Relaxed structures: KScS2

In KScS2, every S atom was replaced by Se or Te. Each began in the structure of KScS2, and the atoms and the lattice relaxed within its symmetry.

KScS2 (R-3m), relaxed in MS1 (VASP):
{"group": "R-3m", "cell": {"a": 3.855, "c": 21.911}, "sites": [["K", "3a", 0, 0, 0], ["S", "6c", 0, 0, 0.2308], ["Sc", "3b", 0, 0, 0.5]]}

KScSe2 (R-3m), relaxed in r2SCAN+D3(BJ)-ATM (our DFT code):
{"group": "R-3m", "cell": {"a": 3.974, "c": 22.528}, "sites": [["K", "3a", 0, 0, 0], ["Sc", "3b", 0, 0, 0.5], ["Se", "6c", 0, 0, 0.2324]]}

KScSe2 (R-3m), relaxed in MS1 (VASP):
{"group": "R-3m", "cell": {"a": 4.029, "c": 22.853}, "sites": [["K", "3a", 0, 0, 0], ["Sc", "3b", 0, 0, 0.5], ["Se", "6c", 0, 0, 0.2316]]}

KScSe2 (R-3m), relaxed in WC (SIESTA):
{"group": "R-3m", "cell": {"a": 3.959, "c": 22.539}, "sites": [["K", "3a", 0, 0, 0], ["Sc", "3b", 0, 0, 0.5], ["Se", "6c", 0, 0, 0.2324]]}

KScTe2 (R-3m), relaxed in r2SCAN (our DFT code):
{"group": "R-3m", "cell": {"a": 4.305, "c": 24.376}, "sites": [["K", "3a", 0, 0, 0], ["Sc", "3b", 0, 0, 0.5], ["Te", "6c", 0, 0, 0.233]]}

KScTe2 (R-3m), relaxed in r2SCAN+D3(BJ)-ATM (our DFT code):
{"group": "R-3m", "cell": {"a": 4.278, "c": 24.199}, "sites": [["K", "3a", 0, 0, 0], ["Sc", "3b", 0, 0, 0.5], ["Te", "6c", 0, 0, 0.2335]]}

KScTe2 (R-3m), relaxed in WC (SIESTA):
{"group": "R-3m", "cell": {"a": 4.245, "c": 24.322}, "sites": [["K", "3a", 0, 0, 0], ["Sc", "3b", 0, 0, 0.5], ["Te", "6c", 0, 0, 0.2333]]}

KScSe2 (R-3m), held on the lattice of KScS2, relaxed in r2SCAN (our DFT code):
{"group": "R-3m", "cell": {"a": 3.827, "c": 21.765}, "sites": [["K", "3a", 0, 0, 0], ["Sc", "3b", 0, 0, 0.5], ["Se", "6c", 0, 0, 0.235]]}

KScSe2 (R-3m), held on the lattice of KScS2, relaxed in PBEsol (our DFT code):
{"group": "R-3m", "cell": {"a": 3.783, "c": 21.561}, "sites": [["K", "3a", 0, 0, 0], ["Sc", "3b", 0, 0, 0.5], ["Se", "6c", 0, 0, 0.2353]]}

KScSe2 (R-3m), held on the lattice of KScS2, relaxed in r2SCAN+D3(BJ)-ATM (our DFT code):
{"group": "R-3m", "cell": {"a": 3.808, "c": 21.649}, "sites": [["K", "3a", 0, 0, 0], ["Sc", "3b", 0, 0, 0.5], ["Se", "6c", 0, 0, 0.2353]]}

KScSe2 (R-3m), held on the lattice of KScS2, relaxed in MS1 (VASP):
{"group": "R-3m", "cell": {"a": 3.855, "c": 21.912}, "sites": [["K", "3a", 0, 0, 0], ["Sc", "3b", 0, 0, 0.5], ["Se", "6c", 0, 0, 0.2347]]}

KScSe2 (R-3m), held on the lattice of KScS2, relaxed in WC (SIESTA):
{"group": "R-3m", "cell": {"a": 3.791, "c": 21.606}, "sites": [["K", "3a", 0, 0, 0], ["Sc", "3b", 0, 0, 0.5], ["Se", "6c", 0, 0, 0.2355]]}
